InGa3Al2Sb6 (P3m1)

The starting structure is that of GaSb (F-43m), with 1/3 of the Ga replaced by Al and 1/6 of the Ga replaced by In in one ordered arrangement.

Method
PBEsol: plane-wave DFT (Quantum ESPRESSO), gave the structure
HSE06+D3(BJ): hybrid DFT (VASP), at the PBEsol geometry
MACE-MPA-0: machine-learned potential, relaxed for itself
r2SCAN: meta-GGA DFT (GPAW), at the PBEsol geometry

Computing times, on virtual CPUs of a shared server
Method | k-points | One run
PBEsol (Quantum ESPRESSO) | 7×7×1 | 2.7 min on 8 CPUs
r2SCAN (GPAW) | 7×7×1 | not given
HSE06+D3(BJ) (VASP) | 4×4×1 | not given
MACE-MPA-0 | n/a | under 1 s on 1 CPU
One run is the wall time to compute the 12-atom cell from scratch, at fixed geometry with those k-points, plus any analysis of its bands, orbitals and charges, which differs between methods.

Structure
The crystal is trigonal (P3m1). Its primitive cell in extended XYZ format, in Å:
12
Lattice="4.3783 0 0 -2.1891 3.7917 0 0 0 21.4578" pbc="T T T"
Al 0 2.528 14.359
Al 2.189 1.264 17.895
Ga 0 0 21.414
Ga 0 2.528 3.458
Ga 0 0 10.847
In 2.189 1.264 7.117
Sb 0 2.528 0.812
Sb 2.189 1.264 4.312
Sb 0 0 8.211
Sb 0 2.528 11.696
Sb 2.189 1.264 15.228
Sb 0 0 18.761

Al has 4 Sb at 2.66 to 2.67 Å; In has 4 Sb at 2.75 to 2.81 Å; Ga has 4 Sb at 2.64 to 2.67 Å.

Properties
Band gap (eV): PBEsol gives 0.00, HSE06+D3(BJ) gives 0.71, r2SCAN gives 0.34
Formation energy (eV/atom): PBEsol gives −0.102, MACE-MPA-0 gives −0.148
Volume per atom (Å³): PBEsol gives 29.69, MACE-MPA-0 gives 30.84
Bulk modulus (GPa): MACE-MPA-0 gives 48

It has no band gap in PBEsol.

Stability
At 0 K, MACE-MPA-0 finds no imaginary vibration in a supercell of 48 atoms.